Crystal record: VSn2S2Se4 (C2/m)

The starting structure is that of SnSe2 (P-3m1), with 1/3 of the Sn replaced by V and 1/3 of the Se replaced by S in one ordered arrangement.

The geometry is from PBE+D3(BJ) (GPAW, 550 eV cutoff) under symmetry constraints. Single-point runs followed with MS2 (GPAW).

Computing times, on virtual CPUs of a shared server
Method | k-points | One run
PBE+D3(BJ) (GPAW) | 8×6×8 | 9.6 min on 8 CPUs
MS2 (GPAW) | 8×6×8 | 45 min on 8 CPUs
One run is the wall time to compute the 9-atom cell from scratch, at fixed geometry with those k-points, plus any analysis of its bands, orbitals and charges, which differs between methods.

The density of states is a broadened average over interpolated bands, and can be 20% or more from the value at the Fermi level itself. The formation energy's elemental references include the S8 molecule. The spins were started parallel, and another order may lie lower.

data_VSn2S2Se4
_symmetry_space_group_name_H-M 'C2/m'
_symmetry_Int_Tables_number 12
_cell_length_a 19.619
_cell_length_b 3.613
_cell_length_c 5.695
_cell_angle_alpha 90
_cell_angle_beta 90.52
_cell_angle_gamma 90
loop_
_atom_site_label
_atom_site_fract_x
_atom_site_fract_y
_atom_site_fract_z
S1 0.551 0 0.2272
V1 0 0 0
Se1 0.098 0 0.7161
Se2 0.2203 0 0.2794
Sn1 0.3366 0 0.0117

Formation energy (eV/atom): PBE+D3(BJ) gives −0.465
Spin moment per atom (μB): PBE+D3(BJ) gives 0.12, MS2 gives 0.14
Volume per atom (Å³): PBE+D3(BJ) gives 22.43
Density of states at E_F (states/eV per atom): PBE+D3(BJ) gives 0.57, MS2 gives 0.41

It has no band gap in PBE+D3(BJ), and the states at the Fermi level are mainly V d and Se p.